Relaxed structures: CdBr2

A uniaxial stress strained CdBr2 along [11-20]. Positive strain is tensile. The atoms and the rest of the lattice relaxed, so that the only stress is the imposed one.

CdBr2 (R-3m), +1.5% uniaxial strain along [11-20], relaxed in PBE+D3(BJ) (VASP):
{"group": "C2/m", "cell": {"a": 6.895, "b": 4.061, "c": 6.655, "beta": 109.83}, "sites": [["Br", "4i", 0.2482, 0.5, 0.2507], ["Cd", "2a", 0, 0, 0]]}

CdBr2 (R-3m), +1.5% uniaxial strain along [11-20], relaxed in LDA (GPAW):
{"group": "C2/m", "cell": {"a": 6.741, "b": 3.97, "c": 6.467, "beta": 110.02}, "sites": [["Br", "4i", 0.2487, 0.5, 0.2522], ["Cd", "2a", 0, 0, 0]]}

CdBr2 (R-3m), +1.5% uniaxial strain along [11-20], relaxed in r2SCAN+D3(BJ) (VASP):
{"group": "C2/m", "cell": {"a": 6.88, "b": 4.052, "c": 6.655, "beta": 109.86}, "sites": [["Br", "4i", 0.2479, 0.5, 0.2487], ["Cd", "2a", 0, 0, 0]]}

CdBr2 (R-3m), +3% uniaxial strain along [11-20], relaxed in PBE+D3(BJ) (VASP):
{"group": "C2/m", "cell": {"a": 6.86, "b": 4.121, "c": 6.611, "beta": 109.46}, "sites": [["Br", "4i", 0.2461, 0.5, 0.2503], ["Cd", "2a", 0, 0, 0]]}

CdBr2 (R-3m), +3% uniaxial strain along [11-20], relaxed in LDA (GPAW):
{"group": "C2/m", "cell": {"a": 6.706, "b": 4.028, "c": 6.423, "beta": 109.7}, "sites": [["Br", "4i", 0.2466, 0.5, 0.2518], ["Cd", "2a", 0, 0, 0]]}

CdBr2 (R-3m), +3% uniaxial strain along [11-20], relaxed in r2SCAN+D3(BJ) (VASP):
{"group": "C2/m", "cell": {"a": 6.845, "b": 4.111, "c": 6.615, "beta": 109.56}, "sites": [["Br", "4i", 0.2462, 0.5, 0.2482], ["Cd", "2a", 0, 0, 0]]}

CdBr2 (R-3m), +4.5% uniaxial strain along [11-20], relaxed in PBE+D3(BJ) (VASP):
{"group": "C2/m", "cell": {"a": 6.824, "b": 4.181, "c": 6.565, "beta": 109.05}, "sites": [["Br", "4i", 0.2441, 0.5, 0.25], ["Cd", "2a", 0, 0, 0]]}

CdBr2 (R-3m), +4.5% uniaxial strain along [11-20], relaxed in LDA (GPAW):
{"group": "C2/m", "cell": {"a": 6.673, "b": 4.087, "c": 6.378, "beta": 109.33}, "sites": [["Br", "4i", 0.2444, 0.5, 0.2514], ["Cd", "2a", 0, 0, 0]]}

CdBr2 (R-3m), +4.5% uniaxial strain along [11-20], relaxed in r2SCAN+D3(BJ) (VASP):
{"group": "C2/m", "cell": {"a": 6.81, "b": 4.171, "c": 6.571, "beta": 109.14}, "sites": [["Br", "4i", 0.2441, 0.5, 0.2478], ["Cd", "2a", 0, 0, 0]]}

CdBr2 (R-3m), +4.5% uniaxial strain along [11-20], other dimensions held, relaxed in PBE+D3(BJ) (VASP):
{"group": "C2/m", "cell": {"a": 6.929, "b": 4.181, "c": 6.698, "beta": 110.17}, "sites": [["Br", "4i", 0.2478, 0.5, 0.2452], ["Cd", "2a", 0, 0, 0]]}

CdBr2 (R-3m), +4.5% uniaxial strain along [11-20], other dimensions held, relaxed in LDA (GPAW):
{"group": "C2/m", "cell": {"a": 6.774, "b": 4.087, "c": 6.509, "beta": 110.3}, "sites": [["Br", "4i", 0.2477, 0.5, 0.2462], ["Cd", "2a", 0, 0, 0]]}

CdBr2 (R-3m), +4.5% uniaxial strain along [11-20], other dimensions held, relaxed in r2SCAN+D3(BJ) (VASP):
{"group": "C2/m", "cell": {"a": 6.914, "b": 4.171, "c": 6.695, "beta": 110.14}, "sites": [["Br", "4i", 0.2471, 0.5, 0.243], ["Cd", "2a", 0, 0, 0]]}
